Computed properties of CaZn3Te4 (P-4m2)

This crystal was built from MgZn3Te4 (P-4m2; itself made from ZnTe by substitution) by replacing Mg by Ca.

The geometry is from r2SCAN (our DFT code, 500 eV cutoff) under symmetry constraints. Single-point runs followed with G0W0@r2SCAN (VASP). Values from PBEsol (our DFT code) follow a separate relaxation.

Computing times, on virtual CPUs of a shared AMD EPYC server
Method | k-points | One run
r2SCAN (our DFT code) | 6×6×2 | 49 s on 1 CPU
PBEsol (our DFT code) | 6×6×2 | 27 s on 1 CPU
mBJ (VASP) | 6×6×2 | not given
MS-B86bl (VASP) | 6×6×2 | not given
HSE06 (our DFT code) | 3×3×1 | 30 s on 1 CPU
DD-r2SCANH (our DFT code) | 3×3×1 | 36 s on 1 CPU
G0W0@r2SCAN (VASP) | 3×3×1 | not given
evGW@r2SCAN (VASP) | 3×3×1 | not given
One run is the wall time to compute the 8-atom cell from scratch, at fixed geometry with those k-points, plus any analysis of its bands, orbitals and charges, which differs between methods. One run of DD-r2SCANH (our DFT code) leaves out the run for its permittivity.

A machine-learned potential finds that this structure, once disturbed, distorts and gains at least 19 meV per atom. The G0W0@r2SCAN gap is rough, as its basis and k-mesh aren't fully converged. Spin-orbit coupling is left out of the properties listed below, though the crystal holds Te.

Property | r2SCAN | G0W0@r2SCAN | PBEsol
Band gap (eV) | 1.67 | 2.34 | 1.16
Formation energy (eV/atom) | −0.786 | n/a | −0.594
Volume per atom (Å³) | 31.96 | n/a | 31.12
Harmonic-mean electron mass (m_e) | 0.154 | n/a | 0.123
Harmonic-mean hole mass (m_e) | 0.71 | n/a | 0.65
Highest TO phonon at Γ (cm⁻¹) | n/a | n/a | 240

In r2SCAN the gap is indirect; the valence edge is mainly Te p; the conduction edge is mainly Zn s and Te s. evGW@r2SCAN tends to overestimate gaps. The self-consistent evGW@r2SCAN in the program VASP gives a band gap of 2.68 eV.

At 0 K, PBEsol finds it unstable against strain.

The crystal is tetragonal (P-4m2). Its primitive cell in POSCAR format:
CaZn3Te4
1.0
4.4206 0 0
0 4.4206 0
0 0 13.0846
Ca Zn Te
1 3 4
Direct
0.5 0.5 0.5
0 0 0.2276
0 0 0.7724
0.5 0.5 0
0 0.5 0.3422
0.5 0 0.6578
0 0.5 0.8862
0.5 0 0.1138

Ca has 4 Te at 3.02 Å; Zn has 4 Te at 2.67 Å.